Crystal record: K2TlInCl8 (I-4)

K2TlInCl8 was derived from KTlCl4 (I41/a) by replacing 50% of the Tl by In in an ordered pattern.

Method
Structure relaxed by r2SCAN in our DFT code. Also run on that structure: the hybrid HSE06 (our DFT code). Relaxed separately: PBEsol (our DFT code).

Computing times, on virtual CPUs of a shared AMD EPYC server
Method | k-points | One run
r2SCAN (our DFT code) | 4×4×4 | 61 s on 1 CPU
PBEsol (our DFT code) | 4×4×4 | 39 s on 1 CPU
TASK (GPAW) | 4×4×4 | not given
r2SCAN+rVV10 (our DFT code) | 4×4×4 | 30 s on 1 CPU
sX-LDA (VASP) | 2×2×2 | not given
HSE06 (our DFT code) | 2×2×2 | 49 s on 1 CPU
One run is the wall time to compute the 12-atom cell from scratch, at fixed geometry with those k-points, plus any analysis of its bands, orbitals and charges, which differs between methods.

Spin-orbit coupling is left out of the properties listed below, though the crystal holds Tl.

Structure
The crystal is tetragonal (I-4). Its primitive cell in fractional coordinates:
a, b, c = 6.934, 6.934, 9.05 Å; α, β, γ = 112.52°, 67.48°, 90°
Cl 0.5742 0.0012 0.3295
Cl 0.1635 0.7524 0.1733
Cl 0.4209 0.1635 0.8267
Cl 0.3283 0.5742 0.6705
Cl 0.0963 0.3283 0.3295
Cl 0.6631 0.4209 0.1733
Cl 0.7524 0.6631 0.8267
Cl 0.0012 0.0963 0.6705
K 0.75 0.75 0.5
K 0 0 0
In 0.25 0.25 0.5
Tl 0.5 0.5 0

Properties
Property | r2SCAN | HSE06 | PBEsol
Band gap (eV) | 3.05 | 3.98 | 2.59
Formation energy (eV/atom) | −1.537 | n/a | −1.330
Volume per atom (Å³) | 30.48 | n/a | 29.92
Mean static permittivity | 7.4 | n/a | 8.3
Bulk modulus (GPa) | n/a | n/a | 13

In r2SCAN the gap is direct; the valence edge is mainly Cl p; the conduction edge is mainly Cl p and Tl s. PBEsol+D3(BJ) in the program Quantum ESPRESSO disagrees on the volume per atom, giving 27.73 Å³.

Stability
At 0 K, r2SCAN finds no imaginary vibration at the zone centre.